Relaxed structures: MoIr

The crystal structure of MoIr was changed from P-3m1 to P-6m2, CuPt type or CsCl type. The composition was held, and the atoms and the lattice relaxed within each structure's symmetry.

MoIr (P-3m1), unstable to distortion according to a learned potential, relaxed in RPBE (GPAW):
{"group": "P-3m1", "cell": {"a": 2.77, "c": 18.557}, "sites": [["Ir", "2d", "1/3", "2/3", 0.1825], ["Ir", "2d", "1/3", "2/3", 0.9399], ["Mo", "2d", "1/3", "2/3", 0.4333], ["Mo", "2d", "1/3", "2/3", 0.7004]]}

MoIr (P-3m1), unstable to distortion according to a learned potential, relaxed in rSCAN (VASP):
{"group": "P-3m1", "cell": {"a": 2.745, "c": 18.505}, "sites": [["Ir", "2d", "1/3", "2/3", 0.1819], ["Ir", "2d", "1/3", "2/3", 0.9401], ["Mo", "2d", "1/3", "2/3", 0.4329], ["Mo", "2d", "1/3", "2/3", 0.7015]]}

MoIr (P-3m1), unstable to distortion according to a learned potential, relaxed in PBE (SIESTA):
{"group": "P-3m1", "cell": {"a": 2.763, "c": 18.488}, "sites": [["Ir", "2d", "1/3", "2/3", 0.1822], ["Ir", "2d", "1/3", "2/3", 0.9399], ["Mo", "2d", "1/3", "2/3", 0.4332], ["Mo", "2d", "1/3", "2/3", 0.7006]]}

MoIr (P-6m2), relaxed in r2SCAN (VASP):
{"group": "P-6m2", "cell": {"a": 2.77, "c": 4.459}, "sites": [["Ir", "1d", "1/3", "2/3", 0.5], ["Mo", "1e", "2/3", "1/3", 0]]}

MoIr (P-6m2), relaxed in RPBE (GPAW):
{"group": "P-6m2", "cell": {"a": 2.79, "c": 4.488}, "sites": [["Ir", "1d", "1/3", "2/3", 0.5], ["Mo", "1e", "2/3", "1/3", 0]]}

MoIr (P-6m2), relaxed in rSCAN (VASP):
{"group": "P-6m2", "cell": {"a": 2.77, "c": 4.455}, "sites": [["Ir", "1d", "1/3", "2/3", 0.5], ["Mo", "1e", "2/3", "1/3", 0]]}

MoIr (P-6m2), relaxed in PBE (SIESTA):
{"group": "P-6m2", "cell": {"a": 2.784, "c": 4.472}, "sites": [["Ir", "1d", "1/3", "2/3", 0.5], ["Mo", "1e", "2/3", "1/3", 0]]}

MoIr (R-3m), relaxed in RPBE (GPAW):
{"group": "R-3m", "cell": {"a": 2.767, "c": 13.741}, "sites": [["Ir", "3b", 0, 0, 0.5], ["Mo", "3a", 0, 0, 0]]}

MoIr (R-3m), relaxed in rSCAN (VASP):
{"group": "R-3m", "cell": {"a": 2.746, "c": 13.652}, "sites": [["Ir", "3b", 0, 0, 0.5], ["Mo", "3a", 0, 0, 0]]}

MoIr (Pm-3m), unstable to distortion according to a learned potential, relaxed in RPBE (GPAW):
{"group": "Pm-3m", "cell": {"a": 3.154}, "sites": [["Ir", "1b", 0.5, 0.5, 0.5], ["Mo", "1a", 0, 0, 0]]}

MoIr (Pm-3m), unstable to distortion according to a learned potential, relaxed in rSCAN (VASP):
{"group": "Pm-3m", "cell": {"a": 3.129}, "sites": [["Ir", "1b", 0.5, 0.5, 0.5], ["Mo", "1a", 0, 0, 0]]}

MoIr (Pm-3m), unstable to distortion according to a learned potential, relaxed in PBE (SIESTA):
{"group": "Pm-3m", "cell": {"a": 3.146}, "sites": [["Ir", "1b", 0.5, 0.5, 0.5], ["Mo", "1a", 0, 0, 0]]}
